Relaxed structures: TaW2N3

Biaxial strain was applied to TaW2N3 in the (0001) plane. Positive strain is tensile. The atoms and the rest of the lattice relaxed, so that the only stress is the imposed one.

TaW2N3 (R32), relaxed in PBE (SIESTA):
{"group": "R32", "cell": {"a": 5.032, "c": 8.686}, "sites": [["N", "9e", 0, 0.3333, 0.5], ["Ta", "3a", 0, 0, 0], ["W", "6c", 0, 0, 0.3327]]}

TaW2N3 (R32), +1% biaxial strain in the (0001) plane, relaxed in r2SCAN (VASP):
{"group": "R32", "cell": {"a": 5.058, "c": 8.588}, "sites": [["N", "9e", 0, 0.3341, 0.5], ["Ta", "3a", 0, 0, 0], ["W", "6c", 0, 0, 0.3331]]}

TaW2N3 (R32), +1% biaxial strain in the (0001) plane, relaxed in PBEsol (VASP):
{"group": "R32", "cell": {"a": 5.032, "c": 8.548}, "sites": [["N", "9e", 0, 0.3332, 0.5], ["Ta", "3a", 0, 0, 0], ["W", "6c", 0, 0, 0.3329]]}

TaW2N3 (R32), +1% biaxial strain in the (0001) plane, relaxed in PBE (SIESTA):
{"group": "R32", "cell": {"a": 5.082, "c": 8.635}, "sites": [["N", "9e", 0, 0.3339, 0.5], ["Ta", "3a", 0, 0, 0], ["W", "6c", 0, 0, 0.3329]]}

TaW2N3 (R32), +2% biaxial strain in the (0001) plane, relaxed in r2SCAN (VASP):
{"group": "R32", "cell": {"a": 5.108, "c": 8.53}, "sites": [["N", "9e", 0, 0.3348, 0.5], ["Ta", "3a", 0, 0, 0], ["W", "6c", 0, 0, 0.3335]]}

TaW2N3 (R32), +2% biaxial strain in the (0001) plane, relaxed in PBEsol (VASP):
{"group": "R32", "cell": {"a": 5.082, "c": 8.492}, "sites": [["N", "9e", 0, 0.3339, 0.5], ["Ta", "3a", 0, 0, 0], ["W", "6c", 0, 0, 0.3332]]}

TaW2N3 (R32), +2% biaxial strain in the (0001) plane, relaxed in PBE (SIESTA):
{"group": "R32", "cell": {"a": 5.133, "c": 8.581}, "sites": [["N", "9e", 0, 0.3346, 0.5], ["Ta", "3a", 0, 0, 0], ["W", "6c", 0, 0, 0.3333]]}

TaW2N3 (R32), +3% biaxial strain in the (0001) plane, relaxed in r2SCAN (VASP):
{"group": "R32", "cell": {"a": 5.158, "c": 8.478}, "sites": [["N", "9e", 0, 0.3354, 0.5], ["Ta", "3a", 0, 0, 0], ["W", "6c", 0, 0, 0.3338]]}

TaW2N3 (R32), +3% biaxial strain in the (0001) plane, relaxed in PBEsol (VASP):
{"group": "R32", "cell": {"a": 5.131, "c": 8.44}, "sites": [["N", "9e", 0, 0.3344, 0.5], ["Ta", "3a", 0, 0, 0], ["W", "6c", 0, 0, 0.3335]]}

TaW2N3 (R32), +3% biaxial strain in the (0001) plane, relaxed in PBE (SIESTA):
{"group": "R32", "cell": {"a": 5.183, "c": 8.528}, "sites": [["N", "9e", 0, 0.3352, 0.5], ["Ta", "3a", 0, 0, 0], ["W", "6c", 0, 0, 0.3336]]}

TaW2N3 (R32), +3% biaxial strain in the (0001) plane, other dimensions held, relaxed in r2SCAN (VASP):
{"group": "R32", "cell": {"a": 5.158, "c": 8.644}, "sites": [["N", "9e", 0, 0.335, 0.5], ["Ta", "3a", 0, 0, 0], ["W", "6c", 0, 0, 0.3334]]}

TaW2N3 (R32), +3% biaxial strain in the (0001) plane, other dimensions held, relaxed in PBEsol (VASP):
{"group": "R32", "cell": {"a": 5.131, "c": 8.602}, "sites": [["N", "9e", 0, 0.3341, 0.5], ["Ta", "3a", 0, 0, 0], ["W", "6c", 0, 0, 0.3332]]}

TaW2N3 (R32), +3% biaxial strain in the (0001) plane, other dimensions held, relaxed in PBE (SIESTA):
{"group": "R32", "cell": {"a": 5.183, "c": 8.686}, "sites": [["N", "9e", 0, 0.3348, 0.5], ["Ta", "3a", 0, 0, 0], ["W", "6c", 0, 0, 0.3334]]}
